Relaxed structures: Fe5Ge

In Fe5Ge, the spins of the Fe atoms were started parallel, alternating in sign from one plane of Fe to the next, or absent. The atoms, the lattice and the sizes of the moments relaxed in each state.

Fe5Ge (P-3m1), spins ferromagnetic, relaxed in PBEsol (VASP):
{"group": "P-3m1", "cell": {"a": 3.976, "c": 4.878}, "sites": [["Fe", "1a", 0, 0, 0], ["Fe", "2d", "1/3", "2/3", 0.1667], ["Fe", "2d", "1/3", "2/3", 0.6753], ["Ge", "1b", 0, 0, 0.5]]}

Fe5Ge (P-3m1), spins ferromagnetic, relaxed in r2SCAN (GPAW) (doubtful):
{"group": "P-3m1", "cell": {"a": 4.086, "c": 5.022}, "sites": [["Fe", "1a", 0, 0, 0], ["Fe", "2d", "1/3", "2/3", 0.1735], ["Fe", "2d", "1/3", "2/3", 0.6816], ["Ge", "1b", 0, 0, 0.5]]}

Fe5Ge (P-3m1), spins ferromagnetic, relaxed in mBEEF (VASP) (doubtful):
{"group": "P-3m1", "cell": {"a": 4.04, "c": 4.982}, "sites": [["Fe", "1a", 0, 0, 0], ["Fe", "2d", "1/3", "2/3", 0.1753], ["Fe", "2d", "1/3", "2/3", 0.6837], ["Ge", "1b", 0, 0, 0.5]]}

Fe5Ge (P-3m1), no spin, relaxed in PBEsol (VASP):
{"group": "P-3m1", "cell": {"a": 3.888, "c": 4.849}, "sites": [["Fe", "1a", 0, 0, 0], ["Fe", "2d", "1/3", "2/3", 0.1227], ["Fe", "2d", "1/3", "2/3", 0.6463], ["Ge", "1b", 0, 0, 0.5]]}

Fe5Ge (P-3m1), no spin, relaxed in r2SCAN (GPAW):
{"group": "P-3m1", "cell": {"a": 3.913, "c": 4.879}, "sites": [["Fe", "1a", 0, 0, 0], ["Fe", "2d", "1/3", "2/3", 0.1251], ["Fe", "2d", "1/3", "2/3", 0.647], ["Ge", "1b", 0, 0, 0.5]]}

Fe5Ge (P-3m1), no spin, relaxed in mBEEF (VASP):
{"group": "P-3m1", "cell": {"a": 3.874, "c": 4.83}, "sites": [["Fe", "1a", 0, 0, 0], ["Fe", "2d", "1/3", "2/3", 0.1258], ["Fe", "2d", "1/3", "2/3", 0.6478], ["Ge", "1b", 0, 0, 0.5]]}
